Computed properties of HfZrIr3Ni3 (Pmmm)

This crystal was derived from Hf2Ir3Ni3 (Pmmm) by making a 2 + 2 superlattice of Hf and Zr (001) planes.

How was it computed?
VASP relaxed the cell in r2SCAN, with PBE PAW potentials (Ni, Zr_sv, Hf_pv, Ir), a 450 eV cutoff, Gaussian smearing of 0.1 eV. A copy was also relaxed with the machine-learned potential MACE-MPA-0.

Computing times, on virtual CPUs of a shared Intel Xeon server
Method | k-points | One run
r2SCAN (VASP) | 8×8×2 | not given
r2SCAN (GPAW) | 8×8×2 | 23 min on 8 CPUs
MACE-MPA-0 | n/a | under 1 s on 1 CPU
One run is the wall time to compute the 16-atom cell from scratch, at fixed geometry with those k-points, plus any analysis of its bands, orbitals and charges, which differs between methods.

The properties listed below are for a state with no moment on Ni. The density of states is a broadened average over interpolated bands, and can be 20% or more from the value at the Fermi level itself. The k-mesh alone can make changes of about 3% in the density of states, so its trend here is hardly resolved.

Where are the atoms?
{"space_group": "Pmmm (No. 47)", "abc_angstrom": [3.862, 3.888, 15.142], "angles": [90, 90, 90], "sites": [["Ni", "2s", 0.5, 0, 0.2522], ["Ni", "2t", 0.5, 0.5, 0.1264], ["Ni", "2t", 0.5, 0.5, 0.375], ["Zr", "2q", 0, 0, 0.1278], ["Hf", "2q", 0, 0, 0.374], ["Ir", "1b", 0.5, 0, 0], ["Ir", "1d", 0.5, 0, 0.5], ["Ir", "2r", 0, 0.5, 0.2519], ["Ir", "1e", 0, 0.5, 0], ["Ir", "1g", 0, 0.5, 0.5]]}

What is known of its stability?
At 0 K, MACE-MPA-0 finds no imaginary vibration in a supercell of 64 atoms.

What does the calculation predict?
Property | Method and value
Formation energy (eV/atom) | r2SCAN gives −0.651, MACE-MPA-0 gives −0.621
Volume per atom (Å³) | r2SCAN gives 14.21, MACE-MPA-0 gives 14.60
Bulk modulus (GPa) | MACE-MPA-0 gives 218
Density of states within 0.4 eV of E_F (states/eV per atom) | r2SCAN gives 0.76

It has no band gap in r2SCAN, and the states at the Fermi level are mainly Ni d and Ir d.